Relaxed structures: PtO2

Films of PtO2 with (001) faces were cut to different thicknesses. Each has the bulk's composition, and bare surfaces. The in-plane lattice was held at the bulk's, and all atoms relaxed.

The (001) surface of PtO2 (Pa-3), 4.9 Å film, relaxed in r2SCAN (VASP):
12
Lattice="4.9321 0 0 0 4.9321 0 0 0 16.9807" pbc="T T F"
O 4.122 1.679 6.285
O 3.276 4.145 6.285
Pt 4.928 0.001 6.752
Pt 2.47 2.467 6.752
O 1.655 0.787 7.211
O 0.811 3.253 7.211
O 4.121 0.787 9.77
O 3.277 3.253 9.77
Pt 2.462 0.001 10.229
Pt 0.004 2.467 10.229
O 1.656 1.679 10.696
O 0.81 4.145 10.696

The (001) surface of PtO2 (Pa-3), 4.9 Å film, relaxed in PBEsol (VASP):
12
Lattice="4.9125 0 0 0 4.9125 0 0 0 16.9807" pbc="T T F"
O 4.121 1.681 6.28
O 3.248 4.137 6.28
Pt 4.909 0 6.731
Pt 2.46 2.457 6.731
O 1.663 0.775 7.172
O 0.793 3.232 7.172
O 4.12 0.775 9.808
O 3.249 3.232 9.808
Pt 2.452 0 10.25
Pt 0.004 2.457 10.25
O 1.664 1.681 10.701
O 0.792 4.137 10.701

The (001) surface of PtO2 (Pa-3), 7.4 Å film, relaxed in r2SCAN (VASP):
18
Lattice="4.9321 0 0 0 4.9321 0 0 0 19.437" pbc="T T F"
O 3.993 1.412 6.399
O 3.406 3.878 6.399
Pt 2.591 2.327 7.266
Pt 4.807 4.793 7.266
O 1.708 0.64 7.94
O 0.758 3.106 7.94
O 4.203 0.743 9.009
O 3.196 3.209 9.009
Pt 2.466 0 9.718
Pt 0 2.466 9.718
O 1.736 1.723 10.428
O 0.73 4.189 10.428
O 4.174 1.826 11.497
O 3.224 4.292 11.497
Pt 0.125 0.139 12.171
Pt 2.341 2.605 12.171
O 1.526 1.054 13.038
O 0.94 3.52 13.038

The (001) surface of PtO2 (Pa-3), 7.4 Å film, relaxed in PBEsol (VASP):
18
Lattice="4.9125 0 0 0 4.9125 0 0 0 19.437" pbc="T T F"
O 3.999 1.349 6.421
O 3.37 3.805 6.421
Pt 2.568 2.256 7.259
Pt 4.8 4.712 7.259
O 1.703 0.58 7.92
O 0.753 3.036 7.92
O 4.179 0.743 9.034
O 3.19 3.199 9.034
Pt 2.456 0 9.718
Pt 0 2.456 9.718
O 1.722 1.714 10.403
O 0.734 4.17 10.403
O 4.159 1.877 11.517
O 3.21 4.333 11.517
Pt 0.112 0.2 12.178
Pt 2.344 2.657 12.178
O 1.543 1.107 13.016
O 0.914 3.563 13.016

The (001) surface of PtO2 (Pa-3), 9.8 Å film, relaxed in r2SCAN (VASP):
24
Lattice="4.9321 0 0 0 4.9321 0 0 0 21.8932" pbc="T T F"
O 4.001 1.541 6.39
O 3.397 4.007 6.39
Pt 2.598 2.45 7.258
Pt 4.8 4.916 7.258
O 1.717 0.762 7.934
O 0.749 3.228 7.934
O 4.25 0.796 9.031
O 3.148 3.262 9.031
Pt 2.457 0.099 9.693
Pt 0.009 2.565 9.693
O 1.642 1.75 10.514
O 0.824 4.216 10.514
O 4.108 1.75 11.38
O 3.29 4.216 11.38
Pt 4.923 0.099 12.2
Pt 2.475 2.565 12.2
O 1.784 0.796 12.862
O 0.682 3.262 12.862
O 4.183 0.762 13.959
O 3.215 3.228 13.959
Pt 0.132 2.45 14.635
Pt 2.334 4.916 14.635
O 1.535 1.541 15.503
O 0.931 4.007 15.503

The (001) surface of PtO2 (Pa-3), 9.8 Å film, relaxed in PBEsol (VASP):
24
Lattice="4.9125 0 0 0 4.9125 0 0 0 21.8932" pbc="T T F"
O 3.996 1.515 6.414
O 3.373 3.971 6.414
Pt 2.579 2.425 7.266
Pt 4.79 4.882 7.266
O 1.709 0.754 7.936
O 0.747 3.21 7.936
O 4.237 0.799 9.062
O 3.132 3.256 9.062
Pt 2.455 0.115 9.703
Pt 0.001 2.571 9.703
O 1.635 1.761 10.512
O 0.822 4.217 10.512
O 4.091 1.761 11.381
O 3.278 4.217 11.381
Pt 4.911 0.115 12.19
Pt 2.457 2.571 12.19
O 1.781 0.799 12.831
O 0.676 3.256 12.831
O 4.165 0.754 13.957
O 3.204 3.21 13.957
Pt 0.123 2.425 14.627
Pt 2.333 4.882 14.627
O 1.54 1.515 15.479
O 0.917 3.971 15.479
